Computed properties of SmZn2Ge2 (I4/mmm)

SmZn2Ge2 was modelled from SmAg2Ge2 (I4/mmm) by replacing Ag by Zn.

Method
We optimised the atoms and lattice with plane-wave PBEsol in VASP, keeping the symmetry. We then ran PBEsol+SOC (VASP) on the result. For comparison we relaxed it with the machine-learned potential PET-OMat-S.

Computing times, on virtual CPUs of a shared AMD EPYC server
Method | k-points | One run
PBEsol (VASP) | 9×9×9 | 93 s on 6 CPUs
PBEsol+SOC (VASP) | 9×9×9 | 5.5 min on 16 CPUs
TM (VASP) | 9×9×9 | 14 min on 4 CPUs
r2SCAN (VASP) | 9×9×9 | 35 min on 16 CPUs
PET-OMat-S | n/a | under 1 s on 1 CPU
One run is the wall time to compute the 5-atom cell from scratch, at fixed geometry with those k-points, plus any analysis of its bands, orbitals and charges, which differs between methods.

PBEsol: Without U the 4f levels lie too near the Fermi level. PBEsol+SOC: Without U the 4f levels lie too near the Fermi level; the spins' axis needn't be the easy one; such a functional's orbital moments tend to be too small, by 30 to 50% in metallic Fe and Co and several times over in CoO; the orbital moments and any gap depend on which of an open shell's states the run finds, which needn't be the lowest. The spins were started parallel, and another order may lie lower.

Structure
The crystal is tetragonal (I4/mmm). Its primitive cell in JSON:
{"lattice_angstrom": [[0.0, -4.1425, 0.0], [-4.1425, 0.0, 0.0], [2.0713, 2.0713, -5.4482]], "species": ["Ge", "Ge", "Zn", "Zn", "Sm"], "fractional": [[0.6153, 0.6153, 0.2306], [0.3847, 0.3847, 0.7694], [0.75, 0.25, 0.5], [0.25, 0.75, 0.5], [0.0, 0.0, 0.0]]}

Stability
At 0 K, PET-OMat-S finds no imaginary vibration in a supercell of 40 atoms.

Properties
Property | Method and value
Formation energy (eV/atom) | PBEsol gives −0.448, PET-OMat-S gives −0.386
Spin moment per atom (μB) | PBEsol gives 1.19, PBEsol+SOC gives 1.17
Volume per atom (Å³) | PBEsol gives 18.70, PET-OMat-S gives 19.52
Bulk modulus (GPa) | PET-OMat-S gives 76

It has no band gap in PBEsol, and the states at the Fermi level are mainly Sm f.